Relaxed structures: Ge2STe

Biaxial strain was applied to Ge2STe in the (100) plane. Positive strain is tensile. Indices refer to the conventional cell of the ordered crystal (Cm). On the hexagonal axes of the simpler crystal in which S and Te aren't told apart, (100) is of the type {0001}. The atoms and the rest of the lattice relaxed, so that the only stress is the imposed one.

Ge2STe (Cm), relaxed in PBEsol (our DFT code):
{"group": "Cm", "cell": {"a": 7.135, "b": 3.981, "c": 6.8, "beta": 109.27}, "sites": [["Ge", "2a", 0.0127, 0, 0.0264], ["Ge", "2a", 0.4986, 0, 0.4719], ["S", "2a", 0.2056, 0.5, 0.2389], ["Te", "2a", 0.2201, 0, 0.7418]]}

Ge2STe (Cm), relaxed in PBE (CP2K):
{"group": "Cm", "cell": {"a": 7.576, "b": 4.051, "c": 6.914, "beta": 108.67}, "sites": [["Ge", "2a", 0.0082, 0.5, 0.4758], ["Ge", "2a", 0.0196, 0, 0.0273], ["S", "2a", 0.1945, 0.5, 0.2357], ["Te", "2a", 0.2146, 0, 0.7402]]}

Ge2STe (Cm), -1% biaxial strain in the (100) plane, relaxed in PBEsol (our DFT code):
{"group": "Cm", "cell": {"a": 7.194, "b": 3.941, "c": 6.732, "beta": 108.91}, "sites": [["Ge", "2a", 0.0133, 0, 0.0273], ["Ge", "2a", 0.4987, 0, 0.4724], ["S", "2a", 0.2051, 0.5, 0.2381], ["Te", "2a", 0.2198, 0, 0.7413]]}

Ge2STe (Cm), -1% biaxial strain in the (100) plane, relaxed in PBE (CP2K):
{"group": "Cm", "cell": {"a": 7.664, "b": 4.01, "c": 6.844, "beta": 108.23}, "sites": [["Ge", "2a", 0.0087, 0.5, 0.4766], ["Ge", "2a", 0.0203, 0, 0.0281], ["S", "2a", 0.1937, 0.5, 0.2347], ["Te", "2a", 0.2142, 0, 0.7396]]}

Ge2STe (Cm), -2% biaxial strain in the (100) plane, relaxed in PBEsol (our DFT code):
{"group": "Cm", "cell": {"a": 7.262, "b": 3.902, "c": 6.664, "beta": 108.55}, "sites": [["Ge", "2a", 0.014, 0, 0.028], ["Ge", "2a", 0.4991, 0, 0.4727], ["S", "2a", 0.2045, 0.5, 0.2374], ["Te", "2a", 0.2194, 0, 0.7409]]}

Ge2STe (Cm), -2% biaxial strain in the (100) plane, relaxed in PBE (CP2K):
{"group": "Cm", "cell": {"a": 7.769, "b": 3.969, "c": 6.775, "beta": 107.8}, "sites": [["Ge", "2a", 0.0095, 0.5, 0.4773], ["Ge", "2a", 0.021, 0, 0.0286], ["S", "2a", 0.1927, 0.5, 0.2339], ["Te", "2a", 0.2137, 0, 0.7392]]}

Ge2STe (Cm), -3% biaxial strain in the (100) plane, relaxed in PBEsol (our DFT code):
{"group": "Cm", "cell": {"a": 7.338, "b": 3.862, "c": 6.596, "beta": 108.2}, "sites": [["Ge", "2a", 0.0147, 0, 0.0287], ["Ge", "2a", 0.4995, 0, 0.4728], ["S", "2a", 0.2037, 0.5, 0.2369], ["Te", "2a", 0.219, 0, 0.7406]]}

Ge2STe (Cm), -3% biaxial strain in the (100) plane, relaxed in PBE (CP2K):
{"group": "Cm", "cell": {"a": 7.907, "b": 3.929, "c": 6.706, "beta": 107.35}, "sites": [["Ge", "2a", 0.0109, 0.5, 0.4779], ["Ge", "2a", 0.022, 0, 0.0291], ["S", "2a", 0.1912, 0.5, 0.2331], ["Te", "2a", 0.2129, 0, 0.7388]]}

Ge2STe (Cm), -3% biaxial strain in the (100) plane, other dimensions held, relaxed in PBEsol (our DFT code):
{"group": "Cm", "cell": {"a": 7.111, "b": 3.862, "c": 6.596, "beta": 108.74}, "sites": [["Ge", "2a", 0.011, 0, 0.0279], ["Ge", "2a", 0.494, 0, 0.4704], ["S", "2a", 0.2101, 0.5, 0.2392], ["Te", "2a", 0.222, 0, 0.7416]]}

Ge2STe (Cm), -3% biaxial strain in the (100) plane, other dimensions held, relaxed in PBE (CP2K):
{"group": "Cm", "cell": {"a": 7.554, "b": 3.929, "c": 6.706, "beta": 108.15}, "sites": [["Ge", "2a", 0.0042, 0.5, 0.4747], ["Ge", "2a", 0.0182, 0, 0.0284], ["S", "2a", 0.1985, 0.5, 0.2359], ["Te", "2a", 0.2162, 0, 0.74]]}
